PrScO3 (P3m1)

This crystal was modelled from PrSmO3 (P2/m; itself made from Pr2O3 by substitution) by rearranging the Pr and Sm atoms into a pattern of space group P3m1, then replacing Sm by Sc.

Method
We optimised the atoms and lattice with plane-wave PBEsol, keeping the symmetry. For comparison we relaxed it with the machine-learned potential SevenNet-0.

Computing times, on virtual CPUs of a shared Intel Xeon (Granite Rapids) server
Method | k-points | One run
PBEsol | 12×12×7 | 61 s on 4 CPUs
HSE03 | 7×7×4 | 4.6 min on 2 CPUs
SevenNet-0 | n/a | under 1 s on 1 CPU
One run is the wall time to compute the 5-atom cell from scratch, at fixed geometry with those k-points, plus any analysis of its bands, orbitals and charges, which differs between methods.

A machine-learned potential finds that this structure, once disturbed, distorts and gains at least 45 meV per atom. The density of states is a broadened average over interpolated bands, and can be 20% or more from the value at the Fermi level itself. PBEsol: Without U the 4f levels lie too near the Fermi level. Bulk PrScO3 was computed with parallel spins. At its relaxed geometry under PBEsol, the lower of two antiparallel starts ends within 15 meV per magnetic atom, so the true order is left open.

Properties
Property | PBEsol | SevenNet-0
Formation energy (eV/atom) | −3.387 | −3.328
Spin moment per atom (μB) | 0.40 | n/a
Volume per atom (Å³) | 12.89 | 14.00
Density of states at E_F (states/eV per atom) | 1.17 | n/a

It has no band gap in PBEsol, and the states at the Fermi level are mainly Pr f.

Experiment
A sample of this composition has been made, with a cell that fits Pnma (Uecker et al., 2013).

Stability
At 0 K, SevenNet-0 finds it unstable against strain.

Structure
data_PrScO3
_symmetry_space_group_name_H-M 'P3m1'
_symmetry_Int_Tables_number 156
_cell_length_a 3.596
_cell_length_b 3.596
_cell_length_c 5.752
_cell_angle_alpha 90
_cell_angle_beta 90
_cell_angle_gamma 120
loop_
_atom_site_label
_atom_site_fract_x
_atom_site_fract_y
_atom_site_fract_z
O1 0.3333 0.6667 0.3176
O2 0.6667 0.3333 0.6245
O3 0 0 0.0011
Pr1 0.3333 0.6667 0.7886
Sc1 0.6667 0.3333 0.2759